Relaxed structures: LiSc2NbO6

Biaxial strain was applied to LiSc2NbO6 in the (0001) plane. Positive strain is tensile. Indices refer to the conventional cell of the ordered crystal (R3). The atoms and the rest of the lattice relaxed, so that the only stress is the imposed one.

LiSc2NbO6 (R3), relaxed in PBEsol0+SOC (our DFT code):
{"group": "R3", "cell": {"a": 5.236, "c": 14.211}, "sites": [["Li", "3a", 0, 0, 0.9985], ["Nb", "3a", 0, 0, 0.5272], ["O", "9b", 0.003, 0.3519, 0.8031], ["O", "9b", 0.0535, 0.6803, 0.2935], ["Sc", "3a", 0, 0, 0.2335], ["Sc", "3a", 0, 0, 0.7309]]}

LiSc2NbO6 (R3), relaxed in LDA (SIESTA):
{"group": "R3", "cell": {"a": 5.221, "c": 14.006}, "sites": [["Li", "3a", 0, 0, 0.9906], ["Nb", "3a", 0, 0, 0.4743], ["O", "9b", 0.0099, 0.7166, 0.3735], ["O", "9b", 0.0263, 0.3431, 0.5338], ["Sc", "3a", 0, 0, 0.2684], ["Sc", "3a", 0, 0, 0.7653]]}

LiSc2NbO6 (R3), +1.5% biaxial strain in the (0001) plane, relaxed in HSE06 (our DFT code):
{"group": "R3", "cell": {"a": 5.35, "c": 14.288}, "sites": [["Li", "3a", 0, 0, 0.0108], ["Nb", "3a", 0, 0, 0.4726], ["O", "9b", 0.0027, 0.3484, 0.1947], ["O", "9b", 0.0193, 0.7253, 0.3726], ["Sc", "3a", 0, 0, 0.2688], ["Sc", "3a", 0, 0, 0.7664]]}

LiSc2NbO6 (R3), +1.5% biaxial strain in the (0001) plane, relaxed in PBEsol (our DFT code):
{"group": "R3", "cell": {"a": 5.34, "c": 14.12}, "sites": [["Li", "3a", 0, 0, 0.9998], ["Nb", "3a", 0, 0, 0.526], ["O", "9b", 0.0023, 0.3517, 0.8024], ["O", "9b", 0.0572, 0.6847, 0.2938], ["Sc", "3a", 0, 0, 0.234], ["Sc", "3a", 0, 0, 0.7315]]}

LiSc2NbO6 (R3), +1.5% biaxial strain in the (0001) plane, relaxed in r2SCAN (our DFT code):
{"group": "R3", "cell": {"a": 5.358, "c": 14.215}, "sites": [["Li", "3a", 0, 0, 0.0025], ["Nb", "3a", 0, 0, 0.4738], ["O", "9b", 0.0168, 0.334, 0.5302], ["O", "9b", 0.0175, 0.7234, 0.3729], ["Sc", "3a", 0, 0, 0.2687], ["Sc", "3a", 0, 0, 0.766]]}

LiSc2NbO6 (R3), +1.5% biaxial strain in the (0001) plane, relaxed in PBEsol0+SOC (our DFT code):
{"group": "R3", "cell": {"a": 5.314, "c": 14.084}, "sites": [["Li", "3a", 0, 0, 0.9962], ["Nb", "3a", 0, 0, 0.5267], ["O", "9b", 0.0005, 0.3501, 0.8035], ["O", "9b", 0.0581, 0.6846, 0.2936], ["Sc", "3a", 0, 0, 0.2334], ["Sc", "3a", 0, 0, 0.7318]]}

LiSc2NbO6 (R3), +1.5% biaxial strain in the (0001) plane, relaxed in LDA (SIESTA):
{"group": "R3", "cell": {"a": 5.299, "c": 13.864}, "sites": [["Li", "3a", 0, 0, 0.9926], ["Nb", "3a", 0, 0, 0.4748], ["O", "9b", 0.0146, 0.7216, 0.3733], ["O", "9b", 0.0248, 0.341, 0.5334], ["Sc", "3a", 0, 0, 0.2673], ["Sc", "3a", 0, 0, 0.7654]]}

LiSc2NbO6 (R3), +3% biaxial strain in the (0001) plane, relaxed in HSE06 (our DFT code):
{"group": "R3", "cell": {"a": 5.429, "c": 14.172}, "sites": [["Li", "3a", 0, 0, 0.0123], ["Nb", "3a", 0, 0, 0.4732], ["O", "9b", 0.0053, 0.3493, 0.1943], ["O", "9b", 0.0232, 0.7296, 0.3725], ["Sc", "3a", 0, 0, 0.2682], ["Sc", "3a", 0, 0, 0.7662]]}

LiSc2NbO6 (R3), +3% biaxial strain in the (0001) plane, relaxed in PBEsol (our DFT code):
{"group": "R3", "cell": {"a": 5.419, "c": 13.998}, "sites": [["Li", "3a", 0, 0, 0.0019], ["Nb", "3a", 0, 0, 0.4746], ["O", "9b", 0.0002, 0.3502, 0.1972], ["O", "9b", 0.0223, 0.7285, 0.3728], ["Sc", "3a", 0, 0, 0.2678], ["Sc", "3a", 0, 0, 0.766]]}

LiSc2NbO6 (R3), +3% biaxial strain in the (0001) plane, relaxed in r2SCAN (our DFT code):
{"group": "R3", "cell": {"a": 5.437, "c": 14.096}, "sites": [["Li", "3a", 0, 0, 0.0041], ["Nb", "3a", 0, 0, 0.4744], ["O", "9b", 0.0018, 0.3503, 0.1965], ["O", "9b", 0.0217, 0.728, 0.3728], ["Sc", "3a", 0, 0, 0.268], ["Sc", "3a", 0, 0, 0.7659]]}

LiSc2NbO6 (R3), +3% biaxial strain in the (0001) plane, relaxed in PBEsol0+SOC (our DFT code):
{"group": "R3", "cell": {"a": 5.393, "c": 13.963}, "sites": [["Li", "3a", 0, 0, 0.0055], ["Nb", "3a", 0, 0, 0.4738], ["O", "9b", 0.0019, 0.3503, 0.1961], ["O", "9b", 0.0221, 0.7294, 0.3729], ["Sc", "3a", 0, 0, 0.2674], ["Sc", "3a", 0, 0, 0.7666]]}

LiSc2NbO6 (R3), +3% biaxial strain in the (0001) plane, relaxed in LDA (SIESTA):
{"group": "R3", "cell": {"a": 5.378, "c": 13.733}, "sites": [["Li", "3a", 0, 0, 0.9939], ["Nb", "3a", 0, 0, 0.4755], ["O", "9b", 0.0192, 0.7266, 0.3732], ["O", "9b", 0.0233, 0.3388, 0.5331], ["Sc", "3a", 0, 0, 0.2664], ["Sc", "3a", 0, 0, 0.7654]]}

LiSc2NbO6 (R3), +4.5% biaxial strain in the (0001) plane, relaxed in HSE06 (our DFT code):
{"group": "R3", "cell": {"a": 5.509, "c": 14.065}, "sites": [["Li", "3a", 0, 0, 0.9867], ["Nb", "3a", 0, 0, 0.5261], ["O", "9b", 0.017, 0.3414, 0.1393], ["O", "9b", 0.0674, 0.6938, 0.2942], ["Sc", "3a", 0, 0, 0.2341], ["Sc", "3a", 0, 0, 0.7323]]}

LiSc2NbO6 (R3), +4.5% biaxial strain in the (0001) plane, relaxed in PBEsol (our DFT code):
{"group": "R3", "cell": {"a": 5.498, "c": 13.886}, "sites": [["Li", "3a", 0, 0, 0.0031], ["Nb", "3a", 0, 0, 0.4753], ["O", "9b", 0.0028, 0.3511, 0.1969], ["O", "9b", 0.0264, 0.7332, 0.3727], ["Sc", "3a", 0, 0, 0.2673], ["Sc", "3a", 0, 0, 0.7658]]}

LiSc2NbO6 (R3), +4.5% biaxial strain in the (0001) plane, relaxed in r2SCAN (our DFT code):
{"group": "R3", "cell": {"a": 5.516, "c": 13.987}, "sites": [["Li", "3a", 0, 0, 0.9946], ["Nb", "3a", 0, 0, 0.5249], ["O", "9b", 0.0178, 0.3378, 0.1371], ["O", "9b", 0.066, 0.6925, 0.294], ["Sc", "3a", 0, 0, 0.2343], ["Sc", "3a", 0, 0, 0.7326]]}

LiSc2NbO6 (R3), +4.5% biaxial strain in the (0001) plane, relaxed in PBEsol0+SOC (our DFT code):
{"group": "R3", "cell": {"a": 5.472, "c": 13.853}, "sites": [["Li", "3a", 0, 0, 0.9935], ["Nb", "3a", 0, 0, 0.5255], ["O", "9b", 0.0179, 0.3378, 0.1375], ["O", "9b", 0.0674, 0.6928, 0.2938], ["Sc", "3a", 0, 0, 0.2336], ["Sc", "3a", 0, 0, 0.7332]]}

LiSc2NbO6 (R3), +4.5% biaxial strain in the (0001) plane, relaxed in LDA (SIESTA):
{"group": "R3", "cell": {"a": 5.456, "c": 13.613}, "sites": [["Li", "3a", 0, 0, 0.995], ["Nb", "3a", 0, 0, 0.4762], ["O", "9b", 0.0216, 0.3365, 0.5329], ["O", "9b", 0.0236, 0.7315, 0.3731], ["Sc", "3a", 0, 0, 0.2656], ["Sc", "3a", 0, 0, 0.7654]]}

LiSc2NbO6 (R3), +4.5% biaxial strain in the (0001) plane, other dimensions held, relaxed in HSE06 (our DFT code):
{"group": "R3", "cell": {"a": 5.509, "c": 14.413}, "sites": [["Li", "3a", 0, 0, 0.9764], ["Nb", "3a", 0, 0, 0.5278], ["O", "9b", 0.014, 0.3454, 0.1422], ["O", "9b", 0.0693, 0.697, 0.2946], ["Sc", "3a", 0, 0, 0.2344], ["Sc", "3a", 0, 0, 0.7308]]}

LiSc2NbO6 (R3), +4.5% biaxial strain in the (0001) plane, other dimensions held, relaxed in PBEsol (our DFT code):
{"group": "R3", "cell": {"a": 5.498, "c": 14.249}, "sites": [["Li", "3a", 0, 0, 0.0149], ["Nb", "3a", 0, 0, 0.4735], ["O", "9b", 0.007, 0.3261, 0.5269], ["O", "9b", 0.0301, 0.7351, 0.3722], ["Sc", "3a", 0, 0, 0.2688], ["Sc", "3a", 0, 0, 0.766]]}

LiSc2NbO6 (R3), +4.5% biaxial strain in the (0001) plane, other dimensions held, relaxed in r2SCAN (our DFT code):
{"group": "R3", "cell": {"a": 5.516, "c": 14.343}, "sites": [["Li", "3a", 0, 0, 0.9838], ["Nb", "3a", 0, 0, 0.5266], ["O", "9b", 0.0146, 0.342, 0.1402], ["O", "9b", 0.0678, 0.6959, 0.2944], ["Sc", "3a", 0, 0, 0.2342], ["Sc", "3a", 0, 0, 0.7311]]}

LiSc2NbO6 (R3), +4.5% biaxial strain in the (0001) plane, other dimensions held, relaxed in PBEsol0+SOC (our DFT code):
{"group": "R3", "cell": {"a": 5.472, "c": 14.211}, "sites": [["Li", "3a", 0, 0, 0.9818], ["Nb", "3a", 0, 0, 0.5274], ["O", "9b", 0.0143, 0.3421, 0.1408], ["O", "9b", 0.0693, 0.6964, 0.2943], ["Sc", "3a", 0, 0, 0.2335], ["Sc", "3a", 0, 0, 0.7317]]}

LiSc2NbO6 (R3), +4.5% biaxial strain in the (0001) plane, other dimensions held, relaxed in LDA (SIESTA):
{"group": "R3", "cell": {"a": 5.456, "c": 14.006}, "sites": [["Li", "3a", 0, 0, 0.0035], ["Nb", "3a", 0, 0, 0.4745], ["O", "9b", 0.0011, 0.3485, 0.1966], ["O", "9b", 0.028, 0.7341, 0.3729], ["Sc", "3a", 0, 0, 0.2676], ["Sc", "3a", 0, 0, 0.7663]]}
